Relaxed structures: CoFe

Films of CoFe with (110) faces were cut to different thicknesses. Each has the bulk's composition, and bare surfaces. The in-plane lattice was held at the bulk's, and all atoms relaxed.

The (110) surface of CoFe (Pm-3m), 6.0 Å film, spin-polarized, relaxed in PBEsol (VASP):
6
Lattice="2.7971 0 0 0 3.9557 0 0 0 16.9753" pbc="T T F"
Fe 0 1.978 6.493
Co 1.399 0 6.602
Fe 0 0 8.488
Co 1.399 1.978 8.488
Co 1.399 0 10.373
Fe 0 1.978 10.482

The (110) surface of CoFe (Pm-3m), 8.0 Å film, spin-polarized, relaxed in PBEsol (VASP):
8
Lattice="2.7971 0 0 0 3.9557 0 0 0 18.9629" pbc="T T F"
Fe 0 1.978 6.485
Co 1.399 0 6.625
Fe 0 0 8.487
Co 1.399 1.978 8.478
Co 1.399 0 10.485
Fe 0 1.978 10.476
Co 1.399 1.978 12.338
Fe 0 0 12.477
